Relaxed structures: Os4Ga

In Os4Ga, a fraction x of the Os atoms was replaced by Co. Every composition used one cell of 5 atoms with 4 of these sites, and the atoms and the lattice relaxed.

Os4Ga (I4/m), relaxed in PBEsol (VASP):
{"group": "I4/m", "cell": {"a": 6.051, "c": 3.825}, "sites": [["Ga", "2a", 0, 0, 0], ["Os", "8h", 0.1004, 0.6951, 0.5]]}

CoOs3Ga (Cm), relaxed in optPBE-vdW (VASP):
{"group": "Cm", "cell": {"a": 8.476, "b": 3.787, "c": 5.911, "beta": 133.29}, "sites": [["Co", "2a", 0.0875, 0.5, 0.386], ["Ga", "2a", 0.0078, 0, 0.0171], ["Os", "2a", 0.1899, 0, 0.7846], ["Os", "2a", 0.3111, 0.5, 0.2043], ["Os", "2a", 0.4036, 0, 0.6081]]}

CoOs3Ga (Cm), relaxed in r2SCAN (GPAW):
{"group": "Cm", "cell": {"a": 8.38, "b": 3.748, "c": 5.834, "beta": 133.3}, "sites": [["Co", "2a", 0.087, 0.5, 0.385], ["Ga", "2a", 0.0074, 0, 0.0167], ["Os", "2a", 0.19, 0, 0.7849], ["Os", "2a", 0.311, 0.5, 0.2046], ["Os", "2a", 0.4046, 0, 0.6088]]}

Co2Os2Ga (Cm), relaxed in optPBE-vdW (VASP):
{"group": "Cm", "cell": {"a": 8.317, "b": 3.72, "c": 5.829, "beta": 134.3}, "sites": [["Co", "2a", 0.1888, 0, 0.583], ["Co", "2a", 0.4101, 0, 0.2116], ["Ga", "2a", 0.4921, 0.5, 0.0044], ["Os", "2a", 0.0979, 0.5, 0.7965], ["Os", "2a", 0.3112, 0.5, 0.4046]]}

Co2Os2Ga (Cm), relaxed in r2SCAN (GPAW):
{"group": "Cm", "cell": {"a": 8.226, "b": 3.687, "c": 5.759, "beta": 134.41}, "sites": [["Co", "2a", 0.1892, 0, 0.5848], ["Co", "2a", 0.4101, 0, 0.2109], ["Ga", "2a", 0.4923, 0.5, 0.0047], ["Os", "2a", 0.0968, 0.5, 0.7951], ["Os", "2a", 0.3116, 0.5, 0.4044]]}

Co3OsGa (Cm), spin-polarized, relaxed in optPBE-vdW (VASP):
{"group": "Cm", "cell": {"a": 8.123, "b": 3.618, "c": 5.736, "beta": 134.57}, "sites": [["Co", "2a", 0.0978, 0.5, 0.7991], ["Co", "2a", 0.1927, 0, 0.5854], ["Co", "2a", 0.4078, 0, 0.213], ["Ga", "2a", 0.4877, 0.5, 0.9939], ["Os", "2a", 0.3141, 0.5, 0.4086]]}

Co4Ga (I4/m), spin-polarized, relaxed in optPBE-vdW (VASP):
{"group": "I4/m", "cell": {"a": 5.643, "c": 3.579}, "sites": [["Co", "8h", 0.0952, 0.6961, 0.5], ["Ga", "2a", 0, 0, 0]]}

Co4Ga (I4/m), spin-polarized, relaxed in r2SCAN (GPAW) (doubtful):
{"group": "I4/m", "cell": {"a": 5.622, "c": 3.626}, "sites": [["Co", "8h", 0.0964, 0.6956, 0.5], ["Ga", "2a", 0, 0, 0]]}
